Relaxed structures: Sr3CaO4

In Sr3CaO4, one Ca atom in 4 was replaced by Cd or Ba. All runs used one cell of 32 atoms, in which the atoms and the lattice relaxed.

Cd substituting for Ca in Sr3CaO4 (Cmmm), 1 in 4, relaxed in HSE06:
{"group": "Immm", "cell": {"a": 7.159, "b": 10.118, "c": 14.326}, "sites": [["Ca", "2d", 0, 0.5, 0], ["Ca", "4j", 0, 0.5, 0.2502], ["Cd", "2b", 0, 0.5, 0.5], ["O", "4g", 0, 0.2542, 0], ["O", "4h", 0, 0.2535, 0.5], ["O", "8l", 0, 0.2548, 0.25], ["O", "8m", 0.2419, 0.5, 0.1248], ["O", "8m", 0.2428, 0.5, 0.3739], ["Sr", "2a", 0, 0, 0], ["Sr", "2c", 0, 0, 0.5], ["Sr", "4i", 0, 0, 0.251], ["Sr", "16o", 0.2493, 0.2513, 0.3754]]}

Cd substituting for Ca in Sr3CaO4 (Cmmm), 1 in 4, relaxed in PBEsol:
{"group": "Immm", "cell": {"a": 7.115, "b": 10.059, "c": 14.244}, "sites": [["Ca", "2d", 0, 0.5, 0], ["Ca", "4j", 0, 0.5, 0.2499], ["Cd", "2b", 0, 0.5, 0.5], ["O", "4g", 0, 0.2542, 0], ["O", "4h", 0, 0.2518, 0.5], ["O", "8l", 0, 0.2552, 0.25], ["O", "8m", 0.2412, 0.5, 0.1249], ["O", "8m", 0.2439, 0.5, 0.3732], ["Sr", "2a", 0, 0, 0], ["Sr", "2c", 0, 0, 0.5], ["Sr", "4i", 0, 0, 0.2511], ["Sr", "16o", 0.2493, 0.2513, 0.3753]]}

Cd substituting for Ca in Sr3CaO4 (Cmmm), 1 in 4, relaxed in r2SCAN:
{"group": "Immm", "cell": {"a": 7.165, "b": 10.128, "c": 14.34}, "sites": [["Ca", "2d", 0, 0.5, 0], ["Ca", "4j", 0, 0.5, 0.25], ["Cd", "2b", 0, 0.5, 0.5], ["O", "4g", 0, 0.2545, 0], ["O", "4h", 0, 0.253, 0.5], ["O", "8l", 0, 0.2552, 0.2499], ["O", "8m", 0.2412, 0.5, 0.1249], ["O", "8m", 0.2429, 0.5, 0.3737], ["Sr", "2a", 0, 0, 0], ["Sr", "2c", 0, 0, 0.5], ["Sr", "4i", 0, 0, 0.251], ["Sr", "16o", 0.2493, 0.2512, 0.3753]]}

Ba substituting for Ca in Sr3CaO4 (Cmmm), 1 in 4, relaxed in HSE06:
{"group": "Immm", "cell": {"a": 7.239, "b": 10.239, "c": 14.463}, "sites": [["Ba", "2b", 0, 0.5, 0.5], ["Ca", "2d", 0, 0.5, 0], ["Ca", "4j", 0, 0.5, 0.2467], ["O", "4g", 0, 0.2523, 0], ["O", "4h", 0, 0.2411, 0.5], ["O", "8l", 0, 0.2578, 0.2514], ["O", "8m", 0.2359, 0.5, 0.1243], ["O", "8m", 0.2444, 0, 0.1321], ["Sr", "2a", 0, 0, 0], ["Sr", "2c", 0, 0, 0.5], ["Sr", "4i", 0, 0, 0.2518], ["Sr", "16o", 0.247, 0.2526, 0.1263]]}

Ba substituting for Ca in Sr3CaO4 (Cmmm), 1 in 4, relaxed in PBEsol:
{"group": "Immm", "cell": {"a": 7.194, "b": 10.177, "c": 14.374}, "sites": [["Ba", "2b", 0, 0.5, 0.5], ["Ca", "2d", 0, 0.5, 0], ["Ca", "4j", 0, 0.5, 0.2466], ["O", "4g", 0, 0.2522, 0], ["O", "4h", 0, 0.2412, 0.5], ["O", "8l", 0, 0.2579, 0.2514], ["O", "8m", 0.2355, 0.5, 0.1241], ["O", "8m", 0.2444, 0, 0.1323], ["Sr", "2a", 0, 0, 0], ["Sr", "2c", 0, 0, 0.5], ["Sr", "4i", 0, 0, 0.2523], ["Sr", "16o", 0.247, 0.2524, 0.1263]]}

Ba substituting for Ca in Sr3CaO4 (Cmmm), 1 in 4, relaxed in r2SCAN:
{"group": "Immm", "cell": {"a": 7.246, "b": 10.25, "c": 14.477}, "sites": [["Ba", "2b", 0, 0.5, 0.5], ["Ca", "2d", 0, 0.5, 0], ["Ca", "4j", 0, 0.5, 0.2466], ["O", "4g", 0, 0.2522, 0], ["O", "4h", 0, 0.2409, 0.5], ["O", "8l", 0, 0.2581, 0.2515], ["O", "8m", 0.2353, 0.5, 0.1241], ["O", "8m", 0.2443, 0, 0.1325], ["Sr", "2a", 0, 0, 0], ["Sr", "2c", 0, 0, 0.5], ["Sr", "4i", 0, 0, 0.2524], ["Sr", "16o", 0.2469, 0.2524, 0.1263]]}
